Relaxed structures: Ta2Nb3C2N3

One point defect at a time was put into Ta2Nb3C2N3: N vacancy (site 2 of 3); Nb vacancy (site 2 of 3); C interstitial. The perfect cell has 40 atoms. Its lattice was held, and the atoms relaxed.

Ta2Nb3C2N3 (P3m1), relaxed in r2SCAN:
{"group": "P3m1", "cell": {"a": 2.988, "c": 14.326}, "sites": [["C", "1b", "1/3", "2/3", 0.1996], ["C", "1b", "1/3", "2/3", 0.6004], ["N", "1b", "1/3", "2/3", 0.3989], ["N", "1b", "1/3", "2/3", 0.8023], ["N", "1b", "1/3", "2/3", 0.9989], ["Nb", "1c", "2/3", "1/3", 0.5012], ["Nb", "1c", "2/3", "1/3", 0.699], ["Nb", "1c", "2/3", "1/3", 0.8999], ["Ta", "1c", "2/3", "1/3", 0.1011], ["Ta", "1c", "2/3", "1/3", 0.2987]]}

Ta2Nb3C2N3 (P3m1), relaxed in PBEsol:
{"group": "P3m1", "cell": {"a": 2.969, "c": 14.253}, "sites": [["C", "1c", "2/3", "1/3", 0.3995], ["C", "1c", "2/3", "1/3", 0.8004], ["N", "1c", "2/3", "1/3", 0.0015], ["N", "1c", "2/3", "1/3", 0.1978], ["N", "1c", "2/3", "1/3", 0.6006], ["Nb", "1a", 0, 0, 0.1003], ["Nb", "1a", 0, 0, 0.3006], ["Nb", "1a", 0, 0, 0.4989], ["Ta", "1a", 0, 0, 0.7009], ["Ta", "1a", 0, 0, 0.8993]]}

Ta2Nb3C2N3 (P3m1), relaxed in r2SCAN+SOC:
{"group": "P3m1", "cell": {"a": 2.988, "c": 14.323}, "sites": [["C", "1b", "1/3", "2/3", 0.1996], ["C", "1b", "1/3", "2/3", 0.6003], ["N", "1b", "1/3", "2/3", 0.3988], ["N", "1b", "1/3", "2/3", 0.8024], ["N", "1b", "1/3", "2/3", 0.999], ["Nb", "1c", "2/3", "1/3", 0.5011], ["Nb", "1c", "2/3", "1/3", 0.699], ["Nb", "1c", "2/3", "1/3", 0.8999], ["Ta", "1c", "2/3", "1/3", 0.1011], ["Ta", "1c", "2/3", "1/3", 0.2987]]}

A neutral N vacancy (site 2 of 3) in Ta2Nb3C2N3 (P3m1), 40-atom cell, relaxed in r2SCAN:
{"group": "P3m1", "cell": {"a": 5.977, "c": 14.326}, "sites": [["C", "1a", 0, 0, 0.3985], ["C", "1a", 0, 0, 0.8003], ["C", "3d", 0.0003, 0.5001, 0.8004], ["C", "3d", 0.002, 0.501, 0.3999], ["N", "1a", 0, 0, 0.0018], ["N", "1a", 0, 0, 0.6009], ["N", "3d", 0.0008, 0.5004, 0.001], ["N", "3d", 0.002, 0.501, 0.1975], ["N", "3d", 0.5002, 0.0005, 0.601], ["Nb", "1c", "2/3", "1/3", 0.1004], ["Nb", "1c", "2/3", "1/3", 0.3005], ["Nb", "1c", "2/3", "1/3", 0.4999], ["Nb", "3d", 0.1661, 0.3322, 0.4989], ["Nb", "3d", 0.1687, 0.3374, 0.3024], ["Nb", "3d", 0.1687, 0.3375, 0.0989], ["Ta", "1c", "2/3", "1/3", 0.7013], ["Ta", "1c", "2/3", "1/3", 0.8984], ["Ta", "3d", 0.1663, 0.3326, 0.8988], ["Ta", "3d", 0.1667, 0.3334, 0.7012]]}

A neutral N vacancy (site 2 of 3) in Ta2Nb3C2N3 (P3m1), 40-atom cell, relaxed in PBEsol:
{"group": "P3m1", "cell": {"a": 5.938, "c": 14.253}, "sites": [["C", "1a", 0, 0, 0.3984], ["C", "1a", 0, 0, 0.8004], ["C", "3d", 0.0003, 0.5001, 0.8005], ["C", "3d", 0.0022, 0.5011, 0.3997], ["N", "1a", 0, 0, 0.0025], ["N", "1a", 0, 0, 0.6005], ["N", "3d", 0.0011, 0.5005, 0.0013], ["N", "3d", 0.0018, 0.5009, 0.1977], ["N", "3d", 0.5003, 0.0005, 0.6006], ["Nb", "1c", "2/3", "1/3", 0.1005], ["Nb", "1c", "2/3", "1/3", 0.3001], ["Nb", "1c", "2/3", "1/3", 0.4999], ["Nb", "3d", 0.1661, 0.3323, 0.4989], ["Nb", "3d", 0.1685, 0.337, 0.3019], ["Nb", "3d", 0.1685, 0.337, 0.0992], ["Ta", "1c", "2/3", "1/3", 0.7009], ["Ta", "1c", "2/3", "1/3", 0.8988], ["Ta", "3d", 0.1663, 0.3326, 0.8993], ["Ta", "3d", 0.1667, 0.3334, 0.7009]]}

A neutral N vacancy (site 2 of 3) in Ta2Nb3C2N3 (P3m1), 40-atom cell, relaxed in r2SCAN+SOC:
{"group": "P3m1", "cell": {"a": 5.975, "c": 14.323}, "sites": [["C", "1a", 0, 0, 0.3986], ["C", "1a", 0, 0, 0.8003], ["C", "3d", 0.0002, 0.5001, 0.8004], ["C", "3d", 0.0019, 0.501, 0.3999], ["N", "1a", 0, 0, 0.0017], ["N", "1a", 0, 0, 0.601], ["N", "3d", 0.0008, 0.5004, 0.0009], ["N", "3d", 0.002, 0.501, 0.1975], ["N", "3d", 0.5002, 0.0005, 0.6011], ["Nb", "1c", "2/3", "1/3", 0.1004], ["Nb", "1c", "2/3", "1/3", 0.3004], ["Nb", "1c", "2/3", "1/3", 0.4999], ["Nb", "3d", 0.1661, 0.3322, 0.499], ["Nb", "3d", 0.1687, 0.3374, 0.3024], ["Nb", "3d", 0.1687, 0.3374, 0.0989], ["Ta", "1c", "2/3", "1/3", 0.7013], ["Ta", "1c", "2/3", "1/3", 0.8983], ["Ta", "3d", 0.1663, 0.3326, 0.8987], ["Ta", "3d", 0.1667, 0.3335, 0.7013]]}

A neutral Nb vacancy (site 2 of 3) in Ta2Nb3C2N3 (P3m1), 40-atom cell, relaxed in r2SCAN:
{"group": "P3m1", "cell": {"a": 5.977, "c": 14.326}, "sites": [["C", "1b", "1/3", "2/3", 0.3961], ["C", "1b", "1/3", "2/3", 0.8002], ["C", "3d", 0.3321, 0.1661, 0.8004], ["C", "3d", 0.3597, 0.1798, 0.4025], ["N", "1b", "1/3", "2/3", 0.0002], ["N", "1b", "1/3", "2/3", 0.1992], ["N", "1b", "1/3", "2/3", 0.6035], ["N", "3d", 0.3316, 0.1658, 0.0028], ["N", "3d", 0.3318, 0.1659, 0.5987], ["N", "3d", 0.3535, 0.1768, 0.1959], ["Nb", "1a", 0, 0, 0.1096], ["Nb", "1a", 0, 0, 0.4878], ["Nb", "3d", 0.0043, 0.5022, 0.4984], ["Nb", "3d", 0.5007, 0.0014, 0.101], ["Nb", "3d", 0.5075, 0.0149, 0.3008], ["Ta", "1a", 0, 0, 0.6989], ["Ta", "1a", 0, 0, 0.9007], ["Ta", "3d", 0.0002, 0.5001, 0.8994], ["Ta", "3d", 0.5002, 0.0005, 0.7011]]}

A neutral Nb vacancy (site 2 of 3) in Ta2Nb3C2N3 (P3m1), 40-atom cell, relaxed in PBEsol:
{"group": "P3m1", "cell": {"a": 5.938, "c": 14.253}, "sites": [["C", "1b", "1/3", "2/3", 0.3965], ["C", "1b", "1/3", "2/3", 0.8002], ["C", "3d", 0.332, 0.166, 0.8005], ["C", "3d", 0.3601, 0.18, 0.4022], ["N", "1b", "1/3", "2/3", 0.0005], ["N", "1b", "1/3", "2/3", 0.199], ["N", "1b", "1/3", "2/3", 0.6032], ["N", "3d", 0.3313, 0.1656, 0.0032], ["N", "3d", 0.3313, 0.1656, 0.5983], ["N", "3d", 0.3534, 0.1767, 0.1958], ["Nb", "1a", 0, 0, 0.1095], ["Nb", "1a", 0, 0, 0.4883], ["Nb", "3d", 0.0034, 0.5017, 0.4986], ["Nb", "3d", 0.5007, 0.0015, 0.101], ["Nb", "3d", 0.5067, 0.0134, 0.3006], ["Ta", "1a", 0, 0, 0.6986], ["Ta", "1a", 0, 0, 0.9011], ["Ta", "3d", 0.0002, 0.5001, 0.8998], ["Ta", "3d", 0.5002, 0.0003, 0.7007]]}

A neutral Nb vacancy (site 2 of 3) in Ta2Nb3C2N3 (P3m1), 40-atom cell, relaxed in r2SCAN+SOC:
{"group": "P3m1", "cell": {"a": 5.975, "c": 14.323}, "sites": [["C", "1b", "1/3", "2/3", 0.3962], ["C", "1b", "1/3", "2/3", 0.8002], ["C", "3d", 0.3321, 0.166, 0.8004], ["C", "3d", 0.3595, 0.1798, 0.4025], ["N", "1b", "1/3", "2/3", 0.0002], ["N", "1b", "1/3", "2/3", 0.1992], ["N", "1b", "1/3", "2/3", 0.6036], ["N", "3d", 0.3316, 0.1658, 0.0027], ["N", "3d", 0.3318, 0.1659, 0.5988], ["N", "3d", 0.3534, 0.1767, 0.1959], ["Nb", "1a", 0, 0, 0.1095], ["Nb", "1a", 0, 0, 0.4877], ["Nb", "3d", 0.004, 0.502, 0.4985], ["Nb", "3d", 0.5007, 0.0014, 0.1009], ["Nb", "3d", 0.5074, 0.0149, 0.3009], ["Ta", "1a", 0, 0, 0.6989], ["Ta", "1a", 0, 0, 0.9007], ["Ta", "3d", 0.0002, 0.5001, 0.8993], ["Ta", "3d", 0.5002, 0.0004, 0.7011]]}

A neutral C interstitial in Ta2Nb3C2N3 (P3m1), 40-atom cell, relaxed in r2SCAN:
{"group": "P3m1", "cell": {"a": 5.977, "c": 14.326}, "sites": [["C", "1b", "1/3", "2/3", 0.3994], ["C", "1b", "1/3", "2/3", 0.8009], ["C", "1c", "2/3", "1/3", 0.4001], ["C", "3d", 0.3332, 0.1666, 0.8011], ["C", "3d", 0.3503, 0.1752, 0.3997], ["N", "1b", "1/3", "2/3", 0.0006], ["N", "1b", "1/3", "2/3", 0.1966], ["N", "1b", "1/3", "2/3", 0.6022], ["N", "3d", 0.3325, 0.1663, 0.1967], ["N", "3d", 0.3328, 0.1664, 0.6017], ["N", "3d", 0.3334, 0.1667, 0.0007], ["Nb", "1a", 0, 0, 0.0987], ["Nb", "1a", 0, 0, 0.2972], ["Nb", "1a", 0, 0, 0.5026], ["Nb", "3d", 0.009, 0.5045, 0.2967], ["Nb", "3d", 0.0095, 0.5048, 0.5031], ["Nb", "3d", 0.5002, 0.0005, 0.0981], ["Ta", "1a", 0, 0, 0.7026], ["Ta", "1a", 0, 0, 0.8991], ["Ta", "3d", 0.0003, 0.5001, 0.899], ["Ta", "3d", 0.5006, 0.0012, 0.7031]]}

A neutral C interstitial in Ta2Nb3C2N3 (P3m1), 40-atom cell, relaxed in PBEsol:
{"group": "P3m1", "cell": {"a": 5.938, "c": 14.253}, "sites": [["C", "1b", "1/3", "2/3", 0.3993], ["C", "1b", "1/3", "2/3", 0.801], ["C", "1c", "2/3", "1/3", 0.3999], ["C", "3d", 0.3331, 0.1666, 0.8011], ["C", "3d", 0.3483, 0.1741, 0.3996], ["N", "1b", "1/3", "2/3", 0.001], ["N", "1b", "1/3", "2/3", 0.1966], ["N", "1b", "1/3", "2/3", 0.602], ["N", "3d", 0.3325, 0.1662, 0.1968], ["N", "3d", 0.3327, 0.1664, 0.6014], ["N", "3d", 0.3334, 0.1667, 0.0011], ["Nb", "1a", 0, 0, 0.0989], ["Nb", "1a", 0, 0, 0.2973], ["Nb", "1a", 0, 0, 0.5022], ["Nb", "3d", 0.0081, 0.504, 0.2965], ["Nb", "3d", 0.0086, 0.5043, 0.503], ["Nb", "3d", 0.5002, 0.0004, 0.0984], ["Ta", "1a", 0, 0, 0.7023], ["Ta", "1a", 0, 0, 0.8995], ["Ta", "3d", 0.0002, 0.5001, 0.8994], ["Ta", "3d", 0.5005, 0.001, 0.7027]]}

A neutral C interstitial in Ta2Nb3C2N3 (P3m1), 40-atom cell, relaxed in r2SCAN+SOC:
{"group": "P3m1", "cell": {"a": 5.975, "c": 14.323}, "sites": [["C", "1b", "1/3", "2/3", 0.3995], ["C", "1b", "1/3", "2/3", 0.8009], ["C", "1c", "2/3", "1/3", 0.4002], ["C", "3d", 0.3332, 0.1666, 0.8011], ["C", "3d", 0.3503, 0.1752, 0.3997], ["N", "1b", "1/3", "2/3", 0.0006], ["N", "1b", "1/3", "2/3", 0.1966], ["N", "1b", "1/3", "2/3", 0.6023], ["N", "3d", 0.3325, 0.1663, 0.1967], ["N", "3d", 0.3328, 0.1664, 0.6018], ["N", "3d", 0.3334, 0.1667, 0.0006], ["Nb", "1a", 0, 0, 0.0986], ["Nb", "1a", 0, 0, 0.2972], ["Nb", "1a", 0, 0, 0.5027], ["Nb", "3d", 0.009, 0.5045, 0.2967], ["Nb", "3d", 0.0095, 0.5048, 0.5032], ["Nb", "3d", 0.5002, 0.0005, 0.0981], ["Ta", "1a", 0, 0, 0.7027], ["Ta", "1a", 0, 0, 0.899], ["Ta", "3d", 0.0003, 0.5001, 0.8989], ["Ta", "3d", 0.5006, 0.0012, 0.7032]]}
